Relaxed structures: CdZn2Te3

Biaxial strain was applied to CdZn2Te3 in the (100) plane. Positive strain is tensile. The atoms and the rest of the lattice relaxed, so that the only stress is the imposed one.

CdZn2Te3 (C2221), relaxed in PBE (VASP):
{"group": "C222_1", "cell": {"a": 6.341, "b": 18.926, "c": 6.322}, "sites": [["Cd", "4b", 0, 0.0859, 0.25], ["Te", "4a", 0.2289, 0.5, 0], ["Te", "8c", 0.2399, 0.3291, 0.4854], ["Zn", "4b", 0, 0.2515, 0.75], ["Zn", "4b", 0, 0.4153, 0.25]]}

CdZn2Te3 (C2221), relaxed in revPBE+D3 (SIESTA):
{"group": "C222_1", "cell": {"a": 6.302, "b": 18.778, "c": 6.283}, "sites": [["Cd", "4b", 0, 0.0874, 0.25], ["Te", "4a", 0.2349, 0.5, 0], ["Te", "8c", 0.2402, 0.3295, 0.4842], ["Zn", "4b", 0, 0.2526, 0.75], ["Zn", "4b", 0, 0.417, 0.25]]}

CdZn2Te3 (C2221), +0.75% biaxial strain in the (100) plane, relaxed in r2SCAN (VASP):
{"group": "C222_1", "cell": {"a": 6.224, "b": 18.863, "c": 6.301}, "sites": [["Cd", "4b", 0, 0.0862, 0.75], ["Te", "4a", 0.2285, 0.5, 0.5], ["Te", "8c", 0.2393, 0.329, 0.985], ["Zn", "4b", 0, 0.2514, 0.25], ["Zn", "4b", 0, 0.4154, 0.75]]}

CdZn2Te3 (C2221), +0.75% biaxial strain in the (100) plane, relaxed in PBE (VASP):
{"group": "C222_1", "cell": {"a": 6.287, "b": 19.067, "c": 6.369}, "sites": [["Cd", "4b", 0, 0.0859, 0.75], ["Te", "4a", 0.2288, 0.5, 0.5], ["Te", "8c", 0.2399, 0.3291, 0.9855], ["Zn", "4b", 0, 0.2515, 0.25], ["Zn", "4b", 0, 0.4153, 0.75]]}

CdZn2Te3 (C2221), +0.75% biaxial strain in the (100) plane, relaxed in revPBE+D3 (SIESTA):
{"group": "C222_1", "cell": {"a": 6.24, "b": 18.918, "c": 6.329}, "sites": [["Cd", "4b", 0, 0.0876, 0.75], ["Te", "4a", 0.2352, 0.5, 0.5], ["Te", "8c", 0.2396, 0.3295, 0.9846], ["Zn", "4b", 0, 0.2522, 0.25], ["Zn", "4b", 0, 0.4172, 0.75]]}

CdZn2Te3 (C2221), +1.5% biaxial strain in the (100) plane, relaxed in r2SCAN (VASP):
{"group": "C222_1", "cell": {"a": 6.168, "b": 19.003, "c": 6.348}, "sites": [["Cd", "4b", 0, 0.0861, 0.75], ["Te", "4a", 0.2285, 0.5, 0.5], ["Te", "8c", 0.2393, 0.329, 0.9851], ["Zn", "4b", 0, 0.2514, 0.25], ["Zn", "4b", 0, 0.4154, 0.75]]}

CdZn2Te3 (C2221), +1.5% biaxial strain in the (100) plane, relaxed in PBE (VASP):
{"group": "C222_1", "cell": {"a": 6.232, "b": 19.209, "c": 6.417}, "sites": [["Cd", "4b", 0, 0.0859, 0.75], ["Te", "4a", 0.2287, 0.5, 0.5], ["Te", "8c", 0.2399, 0.3291, 0.9857], ["Zn", "4b", 0, 0.2515, 0.25], ["Zn", "4b", 0, 0.4153, 0.75]]}

CdZn2Te3 (C2221), +1.5% biaxial strain in the (100) plane, relaxed in revPBE+D3 (SIESTA):
{"group": "C222_1", "cell": {"a": 6.175, "b": 19.059, "c": 6.377}, "sites": [["Cd", "4b", 0, 0.0873, 0.75], ["Te", "4a", 0.2344, 0.5, 0.5], ["Te", "8c", 0.2399, 0.3296, 0.9848], ["Zn", "4b", 0, 0.2524, 0.25], ["Zn", "4b", 0, 0.417, 0.75]]}

CdZn2Te3 (C2221), +2.25% biaxial strain in the (100) plane, relaxed in r2SCAN (VASP):
{"group": "C222_1", "cell": {"a": 6.111, "b": 19.144, "c": 6.394}, "sites": [["Cd", "4b", 0, 0.0861, 0.75], ["Te", "4a", 0.2283, 0.5, 0.5], ["Te", "8c", 0.2393, 0.329, 0.9852], ["Zn", "4b", 0, 0.2515, 0.25], ["Zn", "4b", 0, 0.4154, 0.75]]}

CdZn2Te3 (C2221), +2.25% biaxial strain in the (100) plane, relaxed in PBE (VASP):
{"group": "C222_1", "cell": {"a": 6.177, "b": 19.351, "c": 6.464}, "sites": [["Cd", "4b", 0, 0.0859, 0.75], ["Te", "4a", 0.2287, 0.5, 0.5], ["Te", "8c", 0.2399, 0.3292, 0.9859], ["Zn", "4b", 0, 0.2515, 0.25], ["Zn", "4b", 0, 0.4153, 0.75]]}

CdZn2Te3 (C2221), +2.25% biaxial strain in the (100) plane, relaxed in revPBE+D3 (SIESTA):
{"group": "C222_1", "cell": {"a": 6.108, "b": 19.2, "c": 6.424}, "sites": [["Cd", "4b", 0, 0.0874, 0.75], ["Te", "4a", 0.2345, 0.5, 0.5], ["Te", "8c", 0.2394, 0.3296, 0.9852], ["Zn", "4b", 0, 0.2521, 0.25], ["Zn", "4b", 0, 0.4171, 0.75]]}

CdZn2Te3 (C2221), +2.25% biaxial strain in the (100) plane, other dimensions held, relaxed in r2SCAN (VASP):
{"group": "C222_1", "cell": {"a": 6.28, "b": 19.144, "c": 6.394}, "sites": [["Cd", "4b", 0, 0.086, 0.75], ["Te", "4a", 0.2286, 0.5, 0.5], ["Te", "8c", 0.2391, 0.3291, 0.9859], ["Zn", "4b", 0, 0.2507, 0.25], ["Zn", "4b", 0, 0.4153, 0.75]]}

CdZn2Te3 (C2221), +2.25% biaxial strain in the (100) plane, other dimensions held, relaxed in PBE (VASP):
{"group": "C222_1", "cell": {"a": 6.341, "b": 19.351, "c": 6.464}, "sites": [["Cd", "4b", 0, 0.0857, 0.75], ["Te", "4a", 0.2289, 0.5, 0.5], ["Te", "8c", 0.2399, 0.3292, 0.9862], ["Zn", "4b", 0, 0.2512, 0.25], ["Zn", "4b", 0, 0.4152, 0.75]]}

CdZn2Te3 (C2221), +2.25% biaxial strain in the (100) plane, other dimensions held, relaxed in revPBE+D3 (SIESTA):
{"group": "C222_1", "cell": {"a": 6.302, "b": 19.2, "c": 6.424}, "sites": [["Cd", "4b", 0, 0.0869, 0.75], ["Te", "4a", 0.2333, 0.5, 0.5], ["Te", "8c", 0.2398, 0.3295, 0.9857], ["Zn", "4b", 0, 0.2518, 0.25], ["Zn", "4b", 0, 0.4167, 0.75]]}
